Relaxed structures: AgTaS3

In AgTaS3, a fraction x of the S atoms was replaced by Se. Every composition used one cell of 10 atoms with 6 of these sites, and the atoms and the lattice relaxed.

AgTaSeS2 (Cmcm), relaxed in PBEsol (VASP):
{"group": "Cmcm", "cell": {"a": 3.377, "b": 14.756, "c": 7.73}, "sites": [["Ag", "4a", 0, 0, 0], ["S", "8f", 0, 0.3237, 0.0688], ["Se", "4c", 0, 0.1035, 0.25], ["Ta", "4c", 0, 0.2598, 0.75]]}

AgTaSe2S (Cmc21), relaxed in PBEsol (VASP):
{"group": "Cmc2_1", "cell": {"a": 3.434, "b": 14.392, "c": 7.937}, "sites": [["Ag", "4a", 0, 0.0259, 0.9593], ["S", "4a", 0, 0.3175, 0.4471], ["Se", "4a", 0, 0.1004, 0.2472], ["Se", "4a", 0, 0.3388, 0.0828], ["Ta", "4a", 0, 0.261, 0.7636]]}

Ag2Ta2Se5S (Cm), relaxed in PBEsol (VASP):
{"group": "Cm", "cell": {"a": 14.54, "b": 3.451, "c": 8.039, "beta": 90.35}, "sites": [["Ag", "2a", 0.0091, 0, 0.0167], ["Ag", "2a", 0.4944, 0.5, 0.5087], ["S", "2a", 0.1782, 0.5, 0.0632], ["Se", "2a", 0.0999, 0, 0.7544], ["Se", "2a", 0.1654, 0.5, 0.4267], ["Se", "2a", 0.3264, 0, 0.5617], ["Se", "2a", 0.3338, 0, 0.9278], ["Se", "2a", 0.3973, 0.5, 0.2502], ["Ta", "2a", 0.2362, 0.5, 0.7504], ["Ta", "2a", 0.2591, 0, 0.2402]]}

AgTaSe3 (Cmcm), relaxed in PBEsol (VASP):
{"group": "Cmcm", "cell": {"a": 3.477, "b": 14.519, "c": 8.139}, "sites": [["Ag", "4a", 0, 0, 0], ["Se", "4c", 0, 0.1009, 0.25], ["Se", "8f", 0, 0.3307, 0.0671], ["Ta", "4c", 0, 0.2621, 0.75]]}
